Crystal record: Au4AgCuAl2 (R-3m)

The starting structure is a calculated one from the Alexandria database (agm004797354).

VASP relaxed the cell in r2SCAN, with PBE PAW potentials (Al, Cu, Ag, Au), a 500 eV cutoff, Gaussian smearing of 0.1 eV. A copy was also relaxed with the machine-learned potential MACE-MPA-0.

Computing times, on virtual CPUs of a shared Intel Xeon server
Method | k-points | One run
r2SCAN (VASP) | 11×11×11 | 6.9 min on 12 CPUs
SCAN+rVV10 (VASP) | 11×11×11 | 11 min on 8 CPUs
MACE-MPA-0 | n/a | under 1 s on 1 CPU
One run is the wall time to compute the 8-atom cell from scratch, at fixed geometry with those k-points, plus any analysis of its bands, orbitals and charges, which differs between methods.

A machine-learned potential finds that this structure, once disturbed, distorts and gains at least 13 meV per atom. The density of states is a broadened average over interpolated bands, and can be 20% or more from the value at the Fermi level itself. The k-mesh alone can make changes of about 3% in the density of states, so its trend here is hardly resolved.

The crystal is trigonal (R-3m). Its primitive cell in JSON:
{"lattice_angstrom": [[-2.2347, -3.8706, 0.0], [-2.2347, 3.8706, 0.0], [2.2347, 1.2902, -7.3602]], "species": ["Al", "Al", "Cu", "Ag", "Au", "Au", "Au", "Au"], "fractional": [[0.4987, 0.2493, 0.748], [0.5013, 0.7507, 0.252], [0.0, 0.0, 0.0], [0.0, 0.5, 0.5], [0.2371, 0.1185, 0.3556], [0.7629, 0.8815, 0.6444], [0.7402, 0.3701, 0.1104], [0.2598, 0.6299, 0.8896]]}

Property | r2SCAN | MACE-MPA-0
Formation energy (eV/atom) | −0.238 | −0.225
Volume per atom (Å³) | 15.92 | 16.39
Bulk modulus (GPa) | n/a | 120
Density of states at E_F (states/eV per atom) | 0.25 | n/a

It has no band gap in r2SCAN.

At 0 K, MACE-MPA-0 finds a vibration that is very soft or unstable.